Computed properties of Ti3CN2 (P4/nmm)

The starting structure is that of TiN (Fm-3m), with 1/3 of the N replaced by C in one ordered arrangement.

Method
We optimised the atoms and lattice with plane-wave r2SCAN in our DFT code, keeping the symmetry. We then ran the hybrid HSE06 (our DFT code) on the result. For comparison we relaxed it with PBEsol (our DFT code).

Computing times, on virtual CPUs of a shared AMD EPYC server
Method | k-points | One run
r2SCAN (our DFT code) | 10×10×3 | 39 s on 1 CPU
r2SCAN (VASP) | 10×10×3 | not given
PBEsol (our DFT code) | 10×10×3 | 20 s on 1 CPU
r2SCAN (our DFT code, second run) | 10×10×3 | 26 s on 1 CPU
HSE06 (our DFT code) | 10×10×3 | 46 s on 6 CPUs
PBEsol+DMFT (w2dynamics) | 12×12×4 | not given
One run is the wall time to compute the 12-atom cell from scratch, at fixed geometry with those k-points, plus any analysis of its bands, orbitals and charges, which differs between methods. DMFT's k-points and times are for primitive cells, which can have fewer atoms, and one run covers its bands and all the iterations of its loop.

The formation energy's elemental references include diamond-cubic C. HSE06 tends to make a metal's bands too wide and its moments too large, so a GGA is often nearer to measurement. The density of states is a broadened average over interpolated bands, and can be 20% or more from the value at the Fermi level itself.

Structure
The crystal is tetragonal (P4/nmm). Its primitive cell in extended XYZ format, in Å:
12
Lattice="3.0126 0 0 0 3.0126 0 0 0 12.8112" pbc="T T T"
C 1.506 0 5.309
C 0 1.506 7.502
N 1.506 0 1.062
N 0 1.506 3.17
N 1.506 0 9.642
N 0 1.506 11.749
Ti 1.506 0 11.759
Ti 0 1.506 1.052
Ti 1.506 0 3.21
Ti 0 1.506 5.336
Ti 1.506 0 7.475
Ti 0 1.506 9.601

Properties
Formation energy (eV/atom): r2SCAN gives −1.666, PBEsol gives −1.609
Volume per atom (Å³): r2SCAN gives 9.69, PBEsol gives 9.49
Bulk modulus (GPa): PBEsol gives 290
Density of states within 0.4 eV of E_F (states/eV per atom): r2SCAN gives 0.34, HSE06 gives 0.27, PBEsol gives 0.34
Shear modulus (GPa): PBEsol gives 205
Debye temperature from elasticity (K): PBEsol gives 962

It has no band gap in r2SCAN, and the states at the Fermi level are mainly Ti d. It has none in HSE06 either. Dynamical mean-field theory (PBEsol+DMFT in w2dynamics; U = 4.6 eV and J = 0.57 eV on Ti d; a static U of 6 eV on N p) describes the paramagnet at 600 K. Such results depend on U and J, and some true Mott insulators stay metals. The paramagnet is a Fermi liquid. It has a mass enhancement of 1.2 and no large unscreened d moment.

Experiment
A sample of this composition has been made, with a cell that fits Fm-3m (Kickinger, 2018).

Stability
At 0 K, PBEsol finds no imaginary vibration at the zone centre.